Relaxed structures from a DFT study of C on In's site in InP (F-43m)

They can include metastable forms, forms that only their symmetry keeps from distorting, and reference structures, such as a clean host or a free molecule. Many lattices were held, and may come from another functional.

A supercell with the defect (1 C, 31 In and 32 P atoms, charge +1), relaxed in r2SCAN:
64
Lattice="0 11.8937 0 -11.8937 0 0 0 0 11.8937" pbc="T T T"
In -5.947 -0.001 0
C 0 0 0
In -2.873 2.873 0.046
In -5.947 5.946 0
In 0 5.946 0
In -9.021 9.02 0.046
P -10.738 1.156 1.157
P -1.157 10.737 1.156
P -4.471 1.486 1.486
P -7.494 4.4 1.455
P -1.486 4.47 1.486
P -10.408 7.423 1.486
P -4.401 7.493 1.455
P -7.424 10.407 1.486
In -2.873 0.046 2.873
In -0.046 2.873 2.873
In -11.848 9.021 2.873
In -9.021 11.848 2.873
In -5.969 2.975 2.975
In -8.919 5.925 2.975
In -2.976 5.968 2.975
In -5.926 8.918 2.975
P -7.493 1.455 4.401
P -10.439 4.4 4.401
P -1.455 7.493 4.401
P -4.401 10.438 4.401
P -1.486 1.486 4.471
P -4.459 4.458 4.459
P -7.435 7.435 4.459
P -10.408 10.407 4.47
In -5.947 0 5.947
In 0 -0.001 5.947
In -8.919 2.975 5.926
In -5.947 5.946 5.947
In -0.001 5.947 5.947
In -2.976 8.918 5.926
In -2.976 2.975 5.968
In -8.919 8.918 5.968
P -10.408 1.486 7.424
P -7.435 4.458 7.435
P -4.459 7.435 7.435
P -1.486 10.407 7.424
P -4.401 1.455 7.493
P -1.456 4.4 7.493
P -10.439 7.493 7.493
P -7.494 10.438 7.493
In -5.926 2.975 8.919
In -2.976 5.925 8.919
In -8.919 5.968 8.919
In -5.969 8.918 8.919
In -9.021 0.046 9.021
In -11.848 2.873 9.021
In -0.046 9.021 9.021
In -2.873 11.848 9.021
P -7.424 1.486 10.408
P -4.401 4.4 10.439
P -10.408 4.47 10.408
P -1.486 7.423 10.408
P -7.494 7.493 10.439
P -4.471 10.407 10.408
P -1.157 1.156 10.737
P -10.738 10.737 10.738
In -9.021 2.873 11.848
In -2.874 9.02 11.848

A supercell with the defect (1 C, 107 In and 108 P atoms, charge +1), relaxed in r2SCAN:
216
Lattice="0 17.8406 0 -17.8406 0 0 0 0 17.8406" pbc="T T T"
In -11.879 0.002 0
In -5.965 0.001 0.002
In -2.862 2.862 0.049
In -8.921 2.973 0.001
In -11.941 5.901 0.002
In -5.9 5.9 -0.002
In 0 5.965 0
In -14.87 8.922 0.001
In -8.921 8.921 0
In -2.973 8.921 0.002
In -11.942 11.942 0
In -5.901 11.941 0.002
In -0.002 11.877 0.002
In -8.922 14.871 0.001
In -14.98 14.98 0.05
P -1.15 16.692 1.15
P -16.691 1.151 1.151
P -10.407 1.49 1.489
P -4.469 1.482 1.483
P -13.471 4.371 1.459
P -7.43 4.457 1.484
P -1.482 4.469 1.482
P -16.353 7.436 1.489
P -10.431 7.412 1.473
P -4.457 7.43 1.484
P -13.385 10.412 1.484
P -7.412 10.43 1.473
P -1.49 10.407 1.49
P -16.361 13.373 1.483
P -10.412 13.385 1.484
P -4.372 13.471 1.458
P -13.372 16.36 1.482
P -7.436 16.353 1.49
In -2.861 0.048 2.861
In -0.049 2.863 2.862
In -17.795 14.98 2.862
In -14.98 17.792 2.862
In -8.922 0.001 2.973
In -11.924 2.961 2.961
In -5.951 2.98 2.98
In -14.881 5.919 2.961
In -8.928 5.945 2.968
In -2.98 5.95 2.98
In -11.898 8.914 2.968
In -5.945 8.927 2.968
In -0.002 8.921 2.973
In -14.863 11.892 2.981
In -8.914 11.898 2.968
In -2.962 11.924 2.962
In -11.892 14.862 2.98
In -5.918 14.881 2.961
P -13.472 1.458 4.37
P -16.383 4.371 4.37
P -10.424 4.446 4.446
P -13.396 7.419 4.447
P -4.447 10.423 4.447
P -7.418 13.396 4.447
P -1.458 13.471 4.371
P -4.371 16.384 4.371
P -7.43 1.484 4.457
P -1.483 1.482 4.469
P -4.462 4.462 4.462
P -7.436 7.435 4.454
P -1.484 7.43 4.457
P -16.359 10.412 4.457
P -10.407 10.407 4.454
P -13.38 13.38 4.463
P -16.361 16.36 4.47
P -10.412 16.359 4.457
In -11.942 0.003 5.901
In -5.9 -0.001 5.9
In -14.881 2.961 5.918
In -8.928 2.968 5.945
In -11.9 5.942 5.942
In 0.001 5.9 5.9
In -14.875 8.914 5.945
In -8.922 8.922 5.946
In -2.968 8.927 5.945
In -5.943 11.9 5.942
In -0.002 11.941 5.901
In -8.914 14.875 5.945
In -2.961 14.882 5.918
In -0.001 0.001 5.965
In -2.98 2.98 5.951
In -5.951 5.951 5.951
In -11.891 11.891 5.952
In -14.863 14.863 5.951
P -16.353 1.49 7.435
P -10.431 1.473 7.411
P -4.457 1.484 7.43
P -13.395 4.447 7.418
P -7.435 4.454 7.435
P -1.484 4.457 7.43
P -16.37 7.412 7.411
P -10.412 7.431 7.431
P -4.454 7.435 7.436
P -13.389 10.407 7.435
P -7.431 10.412 7.431
P -1.473 10.43 7.412
P -16.359 13.386 7.431
P -10.407 13.389 7.435
P -4.447 13.396 7.418
P -13.386 16.359 7.43
P -7.412 16.37 7.412
P -1.49 16.353 7.436
In -14.87 0.002 8.921
In -8.921 0.002 8.921
In -2.973 0.001 8.922
In -11.897 2.968 8.914
In -5.945 2.968 8.928
In -0.001 2.973 8.921
In -14.874 5.945 8.914
In -8.921 5.946 8.921
In -2.968 5.945 8.928
In -11.897 8.922 8.921
In -5.946 8.922 8.922
In 0 8.921 8.921
In -14.875 11.898 8.928
In -8.922 11.897 8.922
In -2.968 11.898 8.914
In -11.898 14.875 8.928
In -5.945 14.875 8.914
In -0.001 14.871 8.922
P -13.385 1.484 10.412
P -7.411 1.473 10.431
P -1.489 1.49 10.407
P -4.446 4.446 10.424
P -16.358 4.457 10.412
P -10.407 4.454 10.407
P -13.389 7.436 10.407
P -7.431 7.431 10.412
P -1.473 7.412 10.43
P -16.37 10.431 10.431
P -10.411 10.412 10.412
P -4.453 10.407 10.407
P -13.396 13.396 10.423
P -7.435 13.389 10.407
P -1.484 13.385 10.412
P -16.353 16.354 10.407
P -10.431 16.37 10.431
P -4.457 16.359 10.412
In -11.942 -0.001 11.942
In -5.901 0.003 11.942
In 0 0.002 11.878
In -14.862 2.981 11.892
In -8.914 2.968 11.898
In -2.961 2.961 11.924
In -5.942 5.942 11.9
In -0.002 5.901 11.941
In -11.89 5.952 11.891
In -14.875 8.928 11.898
In -8.921 8.922 11.897
In -2.968 8.914 11.898
In -11.9 11.9 11.9
In -5.951 11.891 11.891
In 0.001 11.942 11.942
In -14.882 14.881 11.923
In -8.928 14.875 11.898
In -2.98 14.862 11.892
P -16.359 1.484 13.373
P -10.412 1.484 13.385
P -7.418 4.447 13.396
P -13.379 4.464 13.379
P -16.359 7.431 13.385
P -10.407 7.436 13.389
P -4.447 7.419 13.395
P -13.396 10.424 13.396
P -7.435 10.407 13.389
P -1.484 10.412 13.385
P -10.423 13.396 13.396
P -4.463 13.38 13.38
P -7.43 16.359 13.386
P -1.482 16.36 13.372
P -4.37 1.458 13.472
P -1.459 4.372 13.471
P -16.384 13.472 13.472
P -13.471 16.383 13.471
In -8.921 0.002 14.87
In -11.891 2.981 14.862
In -5.918 2.961 14.881
In -8.914 5.945 14.874
In -2.961 5.919 14.881
In -14.862 5.952 14.862
In -11.897 8.928 14.875
In -5.945 8.914 14.875
In -0.001 8.922 14.87
In -14.881 11.924 14.881
In -8.928 11.898 14.875
In -2.98 11.891 14.863
In -11.923 14.881 14.882
In -5.951 14.863 14.863
In -14.979 0.048 14.979
In -17.794 2.864 14.979
In -0.05 14.98 14.98
In -2.862 17.792 14.98
P -13.373 1.484 16.359
P -7.435 1.49 16.353
P -4.37 4.371 16.383
P -16.359 4.47 16.359
P -10.412 4.457 16.358
P -13.385 7.431 16.359
P -7.411 7.411 16.37
P -1.489 7.436 16.353
P -16.353 10.408 16.353
P -10.431 10.431 16.37
P -4.457 10.412 16.359
P -7.431 13.386 16.359
P -1.483 13.373 16.361
P -13.472 13.472 16.384
P -10.407 16.354 16.353
P -4.47 16.36 16.361
P -1.151 1.151 16.691
P -16.691 16.691 16.691
C 0.002 0.003 17.839
In -14.979 2.864 17.794
In -2.862 14.98 17.795

A supercell with the defect (1 C, 31 In and 32 P atoms, charge +1), relaxed in HSE06 with r2SCAN's correction to the forces for the k-mesh:
64
Lattice="0 11.8446 0 -11.8446 0 0 0 0 11.8446" pbc="T T T"
In -5.926 0.001 0.003
C -0.004 0.003 0.004
In -5.926 5.925 0.003
In -0.003 5.924 0.003
In -2.868 2.866 0.053
In -8.987 8.985 0.052
P -10.696 1.156 1.154
P -1.155 10.697 1.154
P -4.454 1.483 1.482
P -7.464 4.387 1.45
P -1.482 4.457 1.482
P -10.368 7.397 1.482
P -4.385 7.466 1.451
P -7.396 10.37 1.482
In -2.867 0.05 2.867
In -0.053 2.866 2.868
In -11.801 8.985 2.866
In -8.986 11.801 2.867
In -5.948 2.966 2.966
In -8.885 5.903 2.966
In -2.967 5.947 2.967
In -5.905 8.884 2.966
P -7.464 1.454 4.385
P -10.397 4.387 4.385
P -4.442 4.444 4.442
P -7.406 7.409 4.442
P -1.451 7.467 4.385
P -4.384 10.399 4.384
P -1.482 1.483 4.454
P -10.367 10.369 4.453
In -5.926 0.002 5.926
In -0.003 0.002 5.926
In -8.885 2.965 5.905
In -2.966 2.965 5.948
In -5.926 5.924 5.926
In -0.003 5.925 5.926
In -8.885 8.885 5.948
In -2.966 8.885 5.906
P -10.367 1.484 7.395
P -7.407 4.445 7.407
P -4.442 7.409 7.406
P -1.482 10.37 7.396
P -4.385 1.454 7.464
P -1.45 4.387 7.464
P -10.398 7.467 7.465
P -7.465 10.401 7.464
In -5.906 2.965 8.885
In -8.886 5.947 8.885
In -2.966 5.904 8.885
In -5.948 8.885 8.885
In -8.987 0.05 8.987
In -11.801 2.864 8.986
In -0.052 8.986 8.987
In -2.866 11.801 8.987
P -7.395 1.483 10.367
P -4.385 4.387 10.396
P -10.367 4.455 10.367
P -1.482 7.397 10.367
P -7.464 7.467 10.397
P -4.453 10.369 10.367
P -1.154 1.157 10.696
P -10.696 10.698 10.696
In -8.987 2.864 11.801
In -2.866 8.984 11.801

A supercell with the defect (1 C, 31 In and 32 P atoms, charge +1), relaxed in PBEsol with r2SCAN's correction to the forces for the k-mesh:
64
Lattice="0 11.8636 0 -11.8636 0 0 0 0 11.8636" pbc="T T T"
In -5.935 0.001 0.002
C -0.003 0.005 0.003
In -5.936 5.933 0.003
In 0 5.933 0.001
In -2.865 2.865 0.051
In -9.008 9.007 0.051
P -1.148 10.723 1.148
P -10.72 1.152 1.151
P -4.39 7.481 1.45
P -4.463 1.486 1.484
P -7.478 4.391 1.452
P -1.484 4.467 1.484
P -10.383 7.407 1.485
P -7.405 10.387 1.485
In -2.865 0.048 2.866
In -0.051 2.865 2.866
In -11.822 9.006 2.864
In -9.008 11.822 2.865
In -5.959 2.969 2.972
In -8.899 5.912 2.973
In -2.972 5.959 2.972
In -5.914 8.897 2.972
P -7.479 1.453 4.39
P -10.416 4.392 4.39
P -4.447 4.45 4.447
P -7.418 7.42 4.45
P -1.45 7.481 4.389
P -4.389 10.419 4.389
P -1.484 1.486 4.463
P -10.382 10.384 4.462
In -5.936 0.001 5.936
In -0.002 0.001 5.936
In -8.899 2.971 5.914
In -5.933 5.932 5.933
In -0.003 5.934 5.936
In -2.972 8.898 5.914
In -2.972 2.969 5.959
In -8.899 8.896 5.96
P -10.383 1.487 7.406
P -7.417 4.453 7.417
P -4.45 7.42 7.418
P -1.485 10.386 7.405
P -4.39 1.452 7.478
P -1.452 4.392 7.478
P -10.419 7.482 7.479
P -7.48 10.419 7.479
In -5.914 2.971 8.899
In -2.973 5.912 8.899
In -8.898 5.959 8.898
In -5.96 8.896 8.899
In -9.008 0.046 9.008
In -11.825 2.864 9.007
In -0.051 9.007 9.009
In -2.865 11.822 9.008
P -7.406 1.487 10.383
P -4.389 4.391 10.416
P -10.38 4.463 10.38
P -1.485 7.407 10.384
P -7.479 7.481 10.418
P -4.462 10.384 10.382
P -1.151 1.152 10.72
P -10.72 10.721 10.72
In -9.007 2.863 11.825
In -2.864 9.006 11.822
